Relaxed structures: ZrSSe

A second layer was laid on a sheet of ZrSSe, in different stackings. The atoms and the in-plane lattice relaxed, and the threefold axis kept the layers from sliding.

A sheet of ZrSSe, two layers, parallel, S over Se, relaxed in PBE+D3(BJ) (VASP):
6
Lattice="3.6968 0 0 -1.8484 3.2015 0 0 0 22.7997" pbc="T T F"
S 0 0 6.637
Zr 0 2.134 8.042
Se 1.848 1.067 9.687
S 1.848 1.067 13.112
Zr 0 0 14.512
Se 0 2.134 16.162

A sheet of ZrSSe, two layers, turned 180°, S over S, relaxed in PBE+D3(BJ) (VASP):
6
Lattice="3.6984 0 0 -1.8492 3.2029 0 0 0 22.0997" pbc="T T F"
S 0 0 6.529
Zr 0 2.135 7.933
Se 1.849 1.068 9.578
S 0 0 12.522
Zr 1.849 1.068 13.92
Se 0 2.135 15.569

A sheet of ZrSSe, two layers, turned 180°, S over Se, relaxed in PBE+D3(BJ) (VASP):
6
Lattice="3.6968 0 0 -1.8484 3.2015 0 0 0 22.7997" pbc="T T F"
S 0 0 6.641
Zr 0 2.134 8.046
Se 1.848 1.067 9.691
S 1.848 1.067 13.108
Zr 0 2.134 14.508
Se 0 0 16.158

A sheet of ZrSSe, two layers, turned 180°, S over Zr, relaxed in PBE+D3(BJ) (VASP):
6
Lattice="3.6959 0 0 -1.8479 3.2007 0 0 0 22.0997" pbc="T T F"
S 0 0 6.525
Zr 0 2.134 7.929
Se 1.848 1.067 9.576
S 0 2.134 12.523
Zr 0 0 13.925
Se 1.848 1.067 15.575
